Relaxed structures: Sr2HfZrO6

In Sr2HfZrO6, every Zr atom was replaced by Ti or Sn. Each began in the structure of Sr2HfZrO6, and the atoms and the lattice relaxed within its symmetry.

Sr2HfZrO6 (I4/m), relaxed in TPSS (VASP):
{"group": "I4/m", "cell": {"a": 5.775, "c": 8.348}, "sites": [["Hf", "2b", 0, 0, 0.5], ["O", "4e", 0, 0, 0.2512], ["O", "8h", 0.1934, 0.3041, 0.5], ["Sr", "4d", 0, 0.5, 0.25], ["Zr", "2a", 0, 0, 0]]}

Sr2HfZrO6 (I4/m), relaxed in PBE+U (SIESTA):
{"group": "I4/m", "cell": {"a": 5.806, "c": 8.377}, "sites": [["Hf", "2b", 0, 0, 0.5], ["O", "4e", 0, 0, 0.2509], ["O", "8h", 0.1952, 0.3028, 0.5], ["Sr", "4d", 0, 0.5, 0.25], ["Zr", "2a", 0, 0, 0]]}

Sr2HfTiO6 (I4/m), relaxed in PBE+U (SIESTA):
{"group": "I4/m", "cell": {"a": 5.693, "c": 8.157}, "sites": [["Hf", "2b", 0, 0, 0.5], ["O", "4e", 0, 0, 0.2449], ["O", "8h", 0.2045, 0.7154, 0], ["Sr", "4d", 0, 0.5, 0.25], ["Ti", "2a", 0, 0, 0]]}

Sr2HfSnO6 (I4/m), unstable to distortion according to a learned potential, relaxed in PBEsol (VASP):
{"group": "I4/m", "cell": {"a": 5.698, "c": 8.221}, "sites": [["Hf", "2b", 0, 0, 0.5], ["O", "4e", 0, 0, 0.2504], ["O", "8h", 0.1972, 0.3025, 0.5], ["Sn", "2a", 0, 0, 0], ["Sr", "4d", 0, 0.5, 0.25]]}

Sr2HfSnO6 (I4/m), unstable to distortion according to a learned potential, relaxed in TPSS (VASP):
{"group": "I4/m", "cell": {"a": 5.742, "c": 8.27}, "sites": [["Hf", "2b", 0, 0, 0.5], ["O", "4e", 0, 0, 0.25], ["O", "8h", 0.1996, 0.7, 0], ["Sn", "2a", 0, 0, 0], ["Sr", "4d", 0, 0.5, 0.25]]}

Sr2HfSnO6 (I4/m), unstable to distortion according to a learned potential, relaxed in PBE+U (SIESTA):
{"group": "I4/m", "cell": {"a": 5.786, "c": 8.35}, "sites": [["Hf", "2b", 0, 0, 0.5], ["O", "4e", 0, 0, 0.2514], ["O", "8h", 0.1959, 0.3017, 0.5], ["Sn", "2a", 0, 0, 0], ["Sr", "4d", 0, 0.5, 0.25]]}

Sr2HfTiO6 (I4/m), held on the lattice of Sr2HfZrO6, relaxed in PBEsol (VASP):
{"group": "I4/m", "cell": {"a": 5.726, "c": 8.291}, "sites": [["Hf", "2b", 0, 0, 0.5], ["O", "4e", 0, 0, 0.2453], ["O", "8h", 0.2087, 0.7212, 0], ["Sr", "4d", 0, 0.5, 0.25], ["Ti", "2a", 0, 0, 0]]}

Sr2HfTiO6 (I4/m), held on the lattice of Sr2HfZrO6, relaxed in PBE+U (SIESTA):
{"group": "I4/m", "cell": {"a": 5.806, "c": 8.377}, "sites": [["Hf", "2b", 0, 0, 0.5], ["O", "4e", 0, 0, 0.2457], ["O", "8h", 0.2101, 0.7208, 0], ["Sr", "4d", 0, 0.5, 0.25], ["Ti", "2a", 0, 0, 0]]}
